LaAg5Se4 (C2/m)

LaAg5Se4 was built from LaAg5S4 (C2/m) by replacing S by Se.

The geometry is from r2SCAN (VASP, 450 eV cutoff) under symmetry constraints. Single-point runs followed with the hybrid HSE06 (VASP). Values from PBEsol (VASP) and the machine-learned potential PET-OMAD-S follow a separate relaxation.

Computing times, on virtual CPUs of a shared Intel Xeon server
Method | k-points | One run
r2SCAN (VASP) | 4×4×6 | 3.7 min on 4 CPUs
PBEsol (VASP) | 4×4×6 | 4.3 min on 2 CPUs
r2SCAN-L (VASP) | 4×4×6 | 8.6 min on 12 CPUs
HSE06 (VASP) | 2×2×4 | 6.8 min on 16 CPUs
PET-OMAD-S | n/a | under 1 s on 1 CPU
One run is the wall time to compute the 10-atom cell from scratch, at fixed geometry with those k-points, plus any analysis of its bands, orbitals and charges, which differs between methods. Semilocal runs correct the energies, forces and stresses of HSE06 (VASP) for a coarse k-mesh, and a single run's time leaves them out.

The HSE06 k-mesh is coarse, which can put its gap about 0.1 eV off.

The crystal is monoclinic (C2/m). Its primitive cell in extended XYZ format, in Å:
10
Lattice="4.3189 -7.1942 0.0096 4.3189 7.1942 0.0096 -1.9421 0 3.9502" pbc="T T T"
Se 3.348 -3.075 1.985
Se 3.348 3.075 1.985
Se 0.501 0 3.059
Se 6.195 0 0.911
Ag 0 0 0
Ag 5.762 -2.622 0.791
Ag 0.934 2.622 3.179
Ag 0.934 -2.622 3.179
Ag 5.762 2.622 0.791
La 3.348 0 1.985

La has 6 Se at 3.02 to 3.07 Å.

At 0 K, PET-OMAD-S finds a vibration that is very soft or unstable.

Property | Method and value
Band gap (eV) | r2SCAN gives 0.05, HSE06 gives 0.58, PBEsol gives 0.00
Formation energy (eV/atom) | r2SCAN gives −0.643, PBEsol gives −0.495, PET-OMAD-S gives −0.480
Volume per atom (Å³) | r2SCAN gives 24.57, PBEsol gives 23.29, PET-OMAD-S gives 23.18
Bulk modulus (GPa) | PET-OMAD-S gives 45

The r2SCAN gap is so narrow that the bands may be crossed or inverted.